Computed properties of Zn4HfZr3O12 (R3)

Zn4HfZr3O12 was derived from ZnZrO3 (R3c; itself made from Al2O3 by substitution) by replacing 25% of the Zr by Hf in an ordered pattern.

Method
VASP relaxed the cell in PBEsol, with PBE PAW potentials (O, Zn, Zr_sv, Hf_pv), a 520 eV cutoff, Gaussian smearing of 0.02 eV. A copy was also relaxed with the machine-learned potential SevenNet-l3i5.

Computing times, on virtual CPUs of a shared server
Method | k-points | One run
PBEsol (VASP) | 5×5×5 | 3.5 min on 4 CPUs
SevenNet-l3i5 | n/a | 1.6 s on 1 CPU
One run is the wall time to compute the 20-atom cell from scratch, at fixed geometry with those k-points, plus any analysis of its bands, orbitals and charges, which differs between methods.

Structure
data_Zn4HfZr3O12
_symmetry_space_group_name_H-M 'R3'
_symmetry_Int_Tables_number 146
_cell_length_a 5.286
_cell_length_b 5.286
_cell_length_c 28.676
_cell_angle_alpha 90
_cell_angle_beta 90
_cell_angle_gamma 120
loop_
_atom_site_label
_atom_site_fract_x
_atom_site_fract_y
_atom_site_fract_z
O1 0.0227 0.3657 0.2936
O2 0.01 0.3093 0.1274
O3 0.3529 0.3202 0.2101
O4 0.0229 0.657 0.0438
Zn1 0 0 0.0675
Zn2 0 0 0.5669
Zn3 0 0 0.3174
Zn4 0 0 0.8182
Hf1 0 0 0.1759
Zr1 0 0 0.6764
Zr2 0 0 0.4267
Zr3 0 0 0.9262

Hf has 6 O at 2.04 to 2.13 Å; Zr has 6 O at 2.05 to 2.16 Å; Zn has 6 O at 2.00 to 2.36 Å.

Properties
Property | PBEsol | SevenNet-l3i5
Band gap (eV) | 3.63 | n/a
Formation energy (eV/atom) | −2.663 | −2.530
Volume per atom (Å³) | 11.56 | 12.11
Bulk modulus (GPa) | n/a | 145
Harmonic-mean electron mass (m_e) | 0.455 | n/a
Harmonic-mean hole mass (m_e) | 2.82 | n/a

In PBEsol the gap is direct in this ordered cell; the valence edge is mainly O p; the conduction edge is mainly Zn s and O s.

Stability
At 0 K, SevenNet-l3i5 finds no imaginary vibration in a supercell of 80 atoms.